Relaxed structures: Li2SrTaNbO7

The Ta and Nb atoms of Li2SrTaNbO7 were arranged in different patterns on the sites that they share. All patterns used one cell of 24 atoms with 4 of these sites, and the atoms and the lattice relaxed.

Li2SrTaNbO7 (P4/mmm), relaxed in PBEsol (VASP):
{"group": "P4/mmm", "cell": {"a": 3.947, "c": 18.077}, "sites": [["Li", "4i", 0, 0.5, 0.2488], ["Nb", "2h", 0.5, 0.5, 0.1152], ["O", "1b", 0, 0, 0.5], ["O", "1c", 0.5, 0.5, 0], ["O", "2g", 0, 0, 0.2804], ["O", "2h", 0.5, 0.5, 0.2185], ["O", "4i", 0, 0.5, 0.1047], ["O", "4i", 0, 0.5, 0.3954], ["Sr", "1a", 0, 0, 0], ["Sr", "1d", 0.5, 0.5, 0.5], ["Ta", "2g", 0, 0, 0.3846]]}
